Relaxed structures: YScN2

In YScN2, every Y atom was replaced by Ga or In. Each began in the structure of YScN2, and the atoms and the lattice relaxed within its symmetry.

InScN2 (P4/mmm), held on the lattice of YScN2, relaxed in PBEsol (ABINIT):
{"group": "P4/mmm", "cell": {"a": 3.315, "c": 4.673}, "sites": [["In", "1a", 0, 0, 0], ["N", "1b", 0, 0, 0.5], ["N", "1c", 0.5, 0.5, 0], ["Sc", "1d", 0.5, 0.5, 0.5]]}
